Ta2Nb3RuN6 (P3m1)

This crystal was modelled from Ta2Nb3MoN6 (P3m1; itself made from NbN by substitution) by replacing Mo by Ru.

We optimised the atoms and lattice with plane-wave PBEsol in VASP, keeping the symmetry. For comparison we relaxed it with the machine-learned potential SevenNet-0.

Computing times, on virtual CPUs of a shared server
Method | k-points | One run
PBEsol (VASP) | 13×13×2 | 3.6 min on 2 CPUs
SevenNet-0 | n/a | under 1 s on 1 CPU
One run is the wall time to compute the 12-atom cell from scratch, at fixed geometry with those k-points, plus any analysis of its bands, orbitals and charges, which differs between methods.

A machine-learned potential finds that this structure, once disturbed, distorts and gains at least 74 meV per atom. The density of states is a broadened average over interpolated bands, and can be 20% or more from the value at the Fermi level itself.

data_Ta2Nb3RuN6
_symmetry_space_group_name_H-M 'P3m1'
_symmetry_Int_Tables_number 156
_cell_length_a 2.977
_cell_length_b 2.977
_cell_length_c 16.417
_cell_angle_alpha 90
_cell_angle_beta 90
_cell_angle_gamma 120
loop_
_atom_site_label
_atom_site_fract_x
_atom_site_fract_y
_atom_site_fract_z
N1 0 0 0.1676
N2 0 0 0.0012
N3 0 0 0.5092
N4 0 0 0.3357
N5 0 0 0.8336
N6 0 0 0.668
Nb1 0.6667 0.3333 0.2519
Nb2 0.3333 0.6667 0.0847
Nb3 0.6667 0.3333 0.918
Ru1 0.3333 0.6667 0.399
Ta1 0.6667 0.3333 0.5806
Ta2 0.3333 0.6667 0.7505

At 0 K, SevenNet-0 finds it unstable, with imaginary vibration at the zone centre (down to 27i cm⁻¹).

Property | PBEsol | SevenNet-0
Formation energy (eV/atom) | −0.931 | −0.755
Volume per atom (Å³) | 10.50 | 10.94
Density of states within 0.4 eV of E_F (states/eV per atom) | 0.43 | n/a

It has no band gap in PBEsol, and the states at the Fermi level are mainly Ru d, Nb d and Ta d.